Relaxed structures: InB5N4As2

One point defect at a time was put into InB5N4As2: B vacancy (site 1 of 5); B vacancy (site 2 of 5); B vacancy (site 3 of 5). The perfect cell has 36 atoms. Its lattice was held, and the atoms relaxed.

InB5N4As2 (Cm), relaxed in r2SCAN (VASP):
{"group": "Cm", "cell": {"a": 9.994, "b": 3.012, "c": 8.76, "beta": 117.5}, "sites": [["As", "2a", 0.1516, 0, 0.9604], ["As", "2a", 0.1594, 0, 0.4227], ["B", "2a", 0.1616, 0.5, 0.8069], ["B", "2a", 0.1652, 0.5, 0.2864], ["B", "2a", 0.3556, 0, 0.1886], ["B", "2a", 0.4667, 0.5, 0.0181], ["B", "2a", 0.4895, 0.5, 0.4843], ["In", "2a", 0.3672, 0, 0.7066], ["N", "2a", 0.0279, 0.5, 0.6063], ["N", "2a", 0.328, 0.5, 0.8487], ["N", "2a", 0.3391, 0.5, 0.2907], ["N", "2a", 0.4882, 0, 0.1303]]}

InB5N4As2 (Cm), relaxed in PBEsol (VASP):
{"group": "Cm", "cell": {"a": 10.022, "b": 2.947, "c": 8.815, "beta": 118.12}, "sites": [["As", "2a", 0.1493, 0, 0.9621], ["As", "2a", 0.1605, 0, 0.423], ["B", "2a", 0.1599, 0.5, 0.8005], ["B", "2a", 0.1667, 0.5, 0.2837], ["B", "2a", 0.3568, 0, 0.1923], ["B", "2a", 0.464, 0.5, 0.0212], ["B", "2a", 0.4911, 0.5, 0.486], ["In", "2a", 0.3703, 0, 0.7076], ["N", "2a", 0.0292, 0.5, 0.6027], ["N", "2a", 0.3248, 0.5, 0.8499], ["N", "2a", 0.3403, 0.5, 0.2904], ["N", "2a", 0.4871, 0, 0.1305]]}

A neutral B vacancy (site 1 of 5) in InB5N4As2 (Cm), 36-atom cell, relaxed in r2SCAN (VASP) (doubtful: the result may have an error that comes from the set-up or the analysis):
35
Lattice="4.9952 -4.5187 -0.1328 -4.9952 -4.5187 0.1328 3.8366 0 -7.8747" pbc="T T T"
B 3.39 -5.927 -7.589
B 3.39 -3.11 -7.589
N 3.166 -4.519 -6.775
N 3.207 -7.171 -6.713
N 3.207 -1.867 -6.713
B 1.748 -7.43 -6.356
B 1.63 -4.519 -6.35
B 1.748 -1.608 -6.356
B 4.353 -7.468 -5.732
B 4.353 -1.569 -5.732
N 1.083 -6.028 -5.586
B 4.436 -4.519 -5.599
N 6.128 -4.519 -5.622
N 1.083 -3.01 -5.586
As -1.216 -4.519 -4.547
As 3.867 -6.022 -4.43
As 3.867 -3.015 -4.43
B 1.864 -6.004 -4.164
B 6.871 -4.519 -4.203
B 1.864 -3.034 -4.164
N 1.692 -4.519 -3.325
N 1.832 -7.554 -3.122
N 1.832 -1.484 -3.122
In -0.251 -4.519 -2.337
B 2.422 -4.519 -2.071
In -0.084 -7.58 -2.029
In -0.084 -1.457 -2.029
B -2.525 -5.957 -1.544
N 3.611 -4.519 -1.465
B -2.525 -3.081 -1.544
N -1.129 -6.011 -1.113
N -1.129 -3.026 -1.113
As 1.623 -5.824 -0.262
As 1.623 -3.213 -0.262
As -3.397 -4.519 -0.246

A neutral B vacancy (site 1 of 5) in InB5N4As2 (Cm), 36-atom cell, relaxed in PBEsol (VASP) (doubtful: the result may have an error that comes from the set-up or the analysis):
35
Lattice="5.0084 -4.4206 -0.1651 -5.0084 -4.4206 0.1651 3.8968 0 -7.9072" pbc="T T T"
B 3.445 -5.822 -7.64
B 3.445 -3.019 -7.64
N 3.258 -4.421 -6.821
N 3.263 -7.037 -6.736
N 3.263 -1.804 -6.736
B 1.799 -7.302 -6.362
B 1.799 -1.539 -6.362
B 1.694 -4.421 -6.342
B 4.437 -7.316 -5.792
B 4.437 -1.525 -5.792
B 4.498 -4.421 -5.706
N 6.198 -4.421 -5.718
N 1.135 -5.893 -5.596
N 1.135 -2.948 -5.596
As 3.897 -5.878 -4.474
As -1.188 -4.421 -4.523
As 3.897 -2.963 -4.474
B 6.91 -4.421 -4.248
B 1.883 -5.886 -4.135
B 1.883 -2.955 -4.135
N 1.732 -4.421 -3.305
N 1.848 -7.371 -3.167
N 1.848 -1.47 -3.167
In -0.219 -4.421 -2.326
In -0.097 -7.433 -2.055
In -0.097 -1.408 -2.055
B 2.379 -4.421 -1.955
B -2.55 -5.868 -1.525
B -2.55 -2.973 -1.525
N 3.625 -4.421 -1.394
N -1.141 -5.878 -1.11
N -1.141 -2.963 -1.11
As 1.648 -5.803 -0.318
As 1.648 -3.038 -0.318
As -3.415 -4.421 -0.206

A neutral B vacancy (site 2 of 5) in InB5N4As2 (Cm), 36-atom cell, relaxed in r2SCAN (VASP) (doubtful: the result may have an error that comes from the set-up or the analysis):
35
Lattice="4.9952 -4.5187 -0.1328 -4.9952 -4.5187 0.1328 3.8366 0 -7.8747" pbc="T T T"
B 3.472 -0.46 -7.827
B 3.405 -5.97 -7.657
N 3.612 -4.551 -7.031
N 3.164 -7.124 -6.678
N 3.17 -1.314 -6.707
B 6.599 -5.812 -6.436
B 1.59 -7.391 -6.213
B 4.383 -7.33 -5.757
B 4.424 -4.443 -5.764
N 6.09 -4.38 -5.666
B -0.588 -6.008 -5.452
N 0.868 -2.42 -5.425
N 0.927 -6.326 -5.322
As 3.636 -5.825 -4.522
As -1.152 -4.335 -4.507
As 3.6 -3.022 -4.531
B 1.757 -2.356 -4.292
B 1.879 -8.894 -4.042
B 1.735 -6.203 -3.963
N 1.811 -1.303 -3.187
N 1.759 -7.651 -3.077
N 1.804 -5.028 -2.955
In -0.124 -4.606 -2.378
In -0.158 -1.624 -2.294
In -0.25 -7.648 -2.212
B 2.372 -4.831 -1.604
B -2.57 -5.964 -1.522
B -2.607 -3.173 -1.475
N 3.818 -4.68 -1.251
N -1.122 -6.017 -1.179
N -1.14 -3.156 -1.172
As 1.724 -3.001 -0.414
As 1.669 -6.207 -0.292
As -3.315 -4.615 -0.016
B -0.266 -3.419 -0.036

A neutral B vacancy (site 2 of 5) in InB5N4As2 (Cm), 36-atom cell, relaxed in PBEsol (VASP) (doubtful: the result may have an error that comes from the set-up or the analysis):
35
Lattice="5.0084 -4.4206 -0.1651 -5.0084 -4.4206 0.1651 3.8968 0 -7.9072" pbc="T T T"
B 8.437 -4.451 -7.875
B 3.462 -5.827 -7.726
B 3.481 -3.012 -7.732
N 3.65 -4.407 -7.045
N 3.231 -7.282 -6.843
N 3.246 -1.466 -6.827
B 1.664 -1.39 -6.305
B 1.635 -7.336 -6.247
B 4.468 -7.236 -5.751
B 4.51 -4.396 -5.813
N 6.164 -4.364 -5.724
B 4.51 -1.538 -5.672
N 0.98 -2.517 -5.465
N 1.008 -6.231 -5.374
As 3.722 -5.806 -4.574
As 3.678 -3.022 -4.552
As -1.11 -4.358 -4.479
B 1.807 -2.422 -4.282
B 6.931 -4.348 -4.236
B 1.793 -6.06 -4.003
N 1.837 -1.331 -3.199
N 1.825 -7.495 -3.132
N 1.799 -4.874 -3.001
In -0.094 -4.387 -2.307
In -0.189 -7.402 -2.23
In -0.165 -1.462 -2.237
B 2.368 -4.675 -1.66
B -2.564 -5.821 -1.558
B -2.59 -3.086 -1.514
N 3.767 -4.447 -1.261
N -1.147 -5.831 -1.175
N -1.173 -2.996 -1.142
As 1.649 -2.833 -0.376
As 1.64 -6.057 -0.292
As -3.345 -4.454 0.026

A neutral B vacancy (site 3 of 5) in InB5N4As2 (Cm), 36-atom cell, relaxed in r2SCAN (VASP) (doubtful: the result may have an error that comes from the set-up or the analysis):
35
Lattice="4.9952 -4.5187 -0.1328 -4.9952 -4.5187 0.1328 3.8366 0 -7.8747" pbc="T T T"
B 8.407 -4.519 -7.88
B 3.322 -5.934 -7.666
B 3.322 -3.104 -7.666
N 2.923 -4.519 -6.967
N 3.239 -7.504 -6.819
N 3.239 -1.533 -6.819
B 1.549 -4.519 -6.389
B 1.734 -7.66 -6.272
B 1.734 -1.377 -6.272
B 4.43 -7.424 -5.679
B 4.43 -1.614 -5.679
N 6.428 -4.519 -5.627
N 1.082 -6.044 -5.527
N 1.082 -2.994 -5.527
As 3.81 -5.724 -4.683
As 3.81 -3.313 -4.683
As -1.054 -4.519 -4.385
B 1.889 -5.976 -4.03
B -2.968 -4.519 -3.998
B 1.889 -3.061 -4.03
N 1.837 -7.389 -3.106
N 1.79 -4.519 -3.085
N 1.837 -1.649 -3.106
In -0.207 -7.526 -2.35
In -0.207 -1.511 -2.35
In -0.18 -4.519 -2.166
B 2.366 -7.449 -1.622
B 2.379 -4.519 -1.622
B 2.366 -1.588 -1.622
N 3.812 -4.519 -1.293
N -1.184 -6.079 -1.148
N -1.184 -2.958 -1.148
As -3.432 -4.519 -0.271
As 1.616 -5.954 -0.239
As 1.616 -3.084 -0.239

A neutral B vacancy (site 3 of 5) in InB5N4As2 (Cm), 36-atom cell, relaxed in PBEsol (VASP) (doubtful: the result may have an error that comes from the set-up or the analysis):
35
Lattice="5.0084 -4.4206 -0.1651 -5.0084 -4.4206 0.1651 3.8968 0 -7.9072" pbc="T T T"
B 8.45 -4.421 -7.918
B 3.362 -5.827 -7.678
B 3.362 -3.014 -7.678
N 2.975 -4.421 -6.971
N 3.285 -7.344 -6.853
N 3.285 -1.497 -6.853
B 1.602 -4.421 -6.377
B 1.774 -7.48 -6.261
B 1.774 -1.361 -6.261
B 4.495 -7.264 -5.734
N 6.49 -4.421 -5.659
B 4.495 -1.577 -5.734
N 1.14 -5.921 -5.551
N 1.14 -2.92 -5.551
As 3.859 -5.616 -4.722
As 3.859 -3.225 -4.722
As -1.026 -4.421 -4.383
B 1.926 -5.863 -4.059
B 1.926 -2.978 -4.059
B -2.961 -4.421 -3.904
N 1.877 -7.299 -3.154
N 1.877 -1.542 -3.154
N 1.844 -4.421 -3.142
In -0.188 -7.36 -2.346
In -0.188 -1.481 -2.346
In -0.138 -4.421 -2.162
B 2.377 -7.313 -1.66
B 2.392 -4.421 -1.672
B 2.377 -1.529 -1.66
N 3.808 -4.421 -1.31
N -1.2 -5.942 -1.131
N -1.2 -2.899 -1.131
As 1.607 -5.832 -0.254
As 1.607 -3.009 -0.254
As -3.456 -4.421 -0.236
